Relaxed structures: InGaSSe

In InGaSSe, one Ga atom in 8 (next to 1 In and 3 Se) was replaced by Ge or Cd. All runs used one cell of 32 atoms, in which the atoms and the lattice relaxed.

InGaSSe (R3m), relaxed in r2SCAN+D3(BJ)-ATM (our DFT code):
{"group": "R3m", "cell": {"a": 3.803, "c": 48.889}, "sites": [["Ga", "3a", 0, 0, 0.056], ["Ga", "3a", 0, 0, 0.5561], ["In", "3a", 0, 0, 0.0026], ["In", "3a", 0, 0, 0.5025], ["S", "3a", 0, 0, 0.8111], ["S", "3a", 0, 0, 0.9092], ["Se", "3a", 0, 0, 0.3076], ["Se", "3a", 0, 0, 0.4126]]}

InGaSSe (R3m), relaxed in HSE06+D3(BJ) (our DFT code):
{"group": "R3m", "cell": {"a": 3.767, "c": 47.432}, "sites": [["Ga", "3a", 0, 0, 0.4432], ["Ga", "3a", 0, 0, 0.9432], ["In", "3a", 0, 0, 0.4982], ["In", "3a", 0, 0, 0.998], ["S", "3a", 0, 0, 0.0895], ["S", "3a", 0, 0, 0.1904], ["Se", "3a", 0, 0, 0.5859], ["Se", "3a", 0, 0, 0.6939]]}

InGaSSe (R3m), relaxed in LDA (CP2K):
{"group": "R3m", "cell": {"a": 3.763, "c": 47.348}, "sites": [["Ga", "3a", 0, 0, 0.0566], ["Ga", "3a", 0, 0, 0.5567], ["In", "3a", 0, 0, 0.0021], ["In", "3a", 0, 0, 0.502], ["S", "3a", 0, 0, 0.8095], ["S", "3a", 0, 0, 0.9108], ["Se", "3a", 0, 0, 0.3059], ["Se", "3a", 0, 0, 0.4142]]}

Ge substituting for Ga (next to 1 In and 3 Se) in InGaSSe (R3m), 1 in 8, spin-polarized, relaxed in r2SCAN+D3(BJ) (our DFT code):
{"group": "R3m", "cell": {"a": 7.632, "c": 48.62}, "sites": [["Ga", "3a", 0, 0, 0.0563], ["Ga", "9b", 0.0001, 0.5001, 0.5558], ["Ga", "9b", 0.1669, 0.3337, 0.3897], ["Ge", "3a", 0, 0, 0.5582], ["In", "3a", 0, 0, 0.0023], ["In", "3a", 0, 0, 0.5015], ["In", "9b", 0.1671, 0.3341, 0.3358], ["In", "9b", 0.1672, 0.3345, 0.8355], ["S", "3a", 0, 0, 0.3112], ["S", "3a", 0, 0, 0.4092], ["S", "9b", 0.0001, 0.5001, 0.3108], ["S", "9b", 0.1668, 0.3335, 0.7427], ["Se", "3a", 0, 0, 0.8075], ["Se", "3a", 0, 0, 0.9125], ["Se", "9b", 0.0021, 0.501, 0.8068], ["Se", "9b", 0.012, 0.506, 0.9135]]}

Ge substituting for Ga (next to 1 In and 3 Se) in InGaSSe (R3m), 1 in 8, spin-polarized, relaxed in rVV10 (our DFT code):
{"group": "R3m", "cell": {"a": 7.805, "c": 48.384}, "sites": [["Ga", "3a", 0, 0, 0.0568], ["Ga", "9b", 0.0013, 0.5007, 0.5565], ["Ga", "9b", 0.1669, 0.3338, 0.3903], ["Ge", "3a", 0, 0, 0.5586], ["In", "3a", 0, 0, 0.0015], ["In", "3a", 0, 0, 0.5003], ["In", "9b", 0.1669, 0.3338, 0.8349], ["In", "9b", 0.1672, 0.3343, 0.3351], ["S", "3a", 0, 0, 0.3103], ["S", "3a", 0, 0, 0.4102], ["S", "9b", 0.0002, 0.5001, 0.3098], ["S", "9b", 0.1668, 0.3336, 0.7437], ["Se", "3a", 0, 0, 0.8062], ["Se", "3a", 0, 0, 0.9141], ["Se", "9b", 0.0036, 0.5018, 0.8056], ["Se", "9b", 0.0101, 0.5051, 0.9149]]}

Ge substituting for Ga (next to 1 In and 3 Se) in InGaSSe (R3m), 1 in 8, spin-polarized, relaxed in r2SCAN+D3(BJ)-ATM (our DFT code):
{"group": "R3m", "cell": {"a": 7.641, "c": 48.863}, "sites": [["Ga", "3a", 0, 0, 0.4439], ["Ga", "9b", 0.0004, 0.5002, 0.4438], ["Ga", "9b", 0.1667, 0.3334, 0.2777], ["Ge", "3a", 0, 0, 0.9419], ["In", "3a", 0, 0, 0.4976], ["In", "3a", 0, 0, 0.9984], ["In", "9b", 0.0007, 0.5003, 0.4975], ["In", "9b", 0.001, 0.5005, 0.9977], ["S", "3a", 0, 0, 0.091], ["S", "3a", 0, 0, 0.1885], ["S", "9b", 0.0002, 0.5001, 0.0909], ["S", "9b", 0.1667, 0.3335, 0.5222], ["Se", "3a", 0, 0, 0.5878], ["Se", "3a", 0, 0, 0.6923], ["Se", "9b", 0.1677, 0.3353, 0.0262], ["Se", "9b", 0.1727, 0.3454, 0.9201]]}

Ge substituting for Ga (next to 1 In and 3 Se) in InGaSSe (R3m), 1 in 8, spin-polarized, relaxed in LDA (CP2K):
{"group": "R3m", "cell": {"a": 7.553, "c": 47.281}, "sites": [["Ga", "3a", 0, 0, 0.4433], ["Ga", "9b", 0.0004, 0.5002, 0.4432], ["Ga", "9b", 0.1676, 0.3352, 0.277], ["Ge", "3a", 0, 0, 0.9414], ["In", "3a", 0, 0, 0.4982], ["In", "3a", 0, 0, 0.9987], ["In", "9b", 0.0003, 0.5001, 0.9982], ["In", "9b", 0.0008, 0.5004, 0.498], ["S", "3a", 0, 0, 0.0895], ["S", "3a", 0, 0, 0.1903], ["S", "9b", 0.0005, 0.5002, 0.0894], ["S", "9b", 0.1668, 0.3335, 0.524], ["Se", "3a", 0, 0, 0.5857], ["Se", "3a", 0, 0, 0.6941], ["Se", "9b", 0.1674, 0.3349, 0.0277], ["Se", "9b", 0.1715, 0.3431, 0.9185]]}

Cd substituting for Ga (next to 1 In and 3 Se) in InGaSSe (R3m), 1 in 8, relaxed in r2SCAN+D3(BJ) (our DFT code):
{"group": "R3m", "cell": {"a": 7.678, "c": 47.855}, "sites": [["Cd", "3a", 0, 0, 0.4449], ["Ga", "3a", 0, 0, 0.9432], ["Ga", "9b", 0.0006, 0.5003, 0.9433], ["Ga", "9b", 0.0102, 0.5051, 0.4424], ["In", "3a", 0, 0, 0.5015], ["In", "3a", 0, 0, 0.9981], ["In", "9b", 0.0005, 0.5003, 0.9981], ["In", "9b", 0.0053, 0.5027, 0.4972], ["S", "3a", 0, 0, 0.5904], ["S", "3a", 0, 0, 0.6891], ["S", "9b", 0.0002, 0.5001, 0.6895], ["S", "9b", 0.1668, 0.3336, 0.9235], ["Se", "3a", 0, 0, 0.0885], ["Se", "3a", 0, 0, 0.1913], ["Se", "9b", 0.1706, 0.3411, 0.5277], ["Se", "9b", 0.1724, 0.3447, 0.419]]}

Cd substituting for Ga (next to 1 In and 3 Se) in InGaSSe (R3m), 1 in 8, relaxed in rVV10 (our DFT code):
{"group": "R3m", "cell": {"a": 7.85, "c": 47.728}, "sites": [["Cd", "3a", 0, 0, 0.944], ["Ga", "3a", 0, 0, 0.4427], ["Ga", "9b", 0.0007, 0.5004, 0.4427], ["Ga", "9b", 0.0095, 0.5047, 0.942], ["In", "3a", 0, 0, 0.0016], ["In", "3a", 0, 0, 0.4988], ["In", "9b", 0.0006, 0.5003, 0.4987], ["In", "9b", 0.0048, 0.5024, 0.9981], ["S", "3a", 0, 0, 0.0894], ["S", "3a", 0, 0, 0.1899], ["S", "9b", 0.0001, 0.5001, 0.1904], ["S", "9b", 0.1667, 0.3335, 0.4224], ["Se", "3a", 0, 0, 0.5873], ["Se", "3a", 0, 0, 0.6927], ["Se", "9b", 0.17, 0.3399, 0.0288], ["Se", "9b", 0.1724, 0.3449, 0.9179]]}

Cd substituting for Ga (next to 1 In and 3 Se) in InGaSSe (R3m), 1 in 8, relaxed in r2SCAN+D3(BJ)-ATM (our DFT code):
{"group": "R3m", "cell": {"a": 7.688, "c": 48.078}, "sites": [["Cd", "3a", 0, 0, 0.445], ["Ga", "3a", 0, 0, 0.9434], ["Ga", "9b", 0.0006, 0.5003, 0.9434], ["Ga", "9b", 0.0102, 0.5051, 0.4425], ["In", "3a", 0, 0, 0.5014], ["In", "3a", 0, 0, 0.998], ["In", "9b", 0.0005, 0.5002, 0.9981], ["In", "9b", 0.0052, 0.5026, 0.4971], ["S", "3a", 0, 0, 0.5906], ["S", "3a", 0, 0, 0.6889], ["S", "9b", 0.0002, 0.5001, 0.6893], ["S", "9b", 0.1668, 0.3335, 0.9237], ["Se", "3a", 0, 0, 0.0888], ["Se", "3a", 0, 0, 0.191], ["Se", "9b", 0.1706, 0.3412, 0.5274], ["Se", "9b", 0.1724, 0.3449, 0.4192]]}

Cd substituting for Ga (next to 1 In and 3 Se) in InGaSSe (R3m), 1 in 8, relaxed in LDA (CP2K):
{"group": "R3m", "cell": {"a": 7.601, "c": 46.563}, "sites": [["Cd", "3a", 0, 0, 0.5555], ["Ga", "3a", 0, 0, 0.0574], ["Ga", "9b", 0.167, 0.334, 0.3906], ["Ga", "9b", 0.1717, 0.3435, 0.8912], ["In", "3a", 0, 0, 0.0016], ["In", "3a", 0, 0, 0.4983], ["In", "9b", 0.1668, 0.3336, 0.3349], ["In", "9b", 0.1697, 0.3394, 0.8355], ["S", "3a", 0, 0, 0.3095], ["S", "3a", 0, 0, 0.4111], ["S", "9b", 0.0002, 0.5001, 0.4114], ["S", "9b", 0.1667, 0.3335, 0.6426], ["Se", "3a", 0, 0, 0.8073], ["Se", "3a", 0, 0, 0.9126], ["Se", "9b", 0.0072, 0.5036, 0.8041], ["Se", "9b", 0.0104, 0.5052, 0.9157]]}
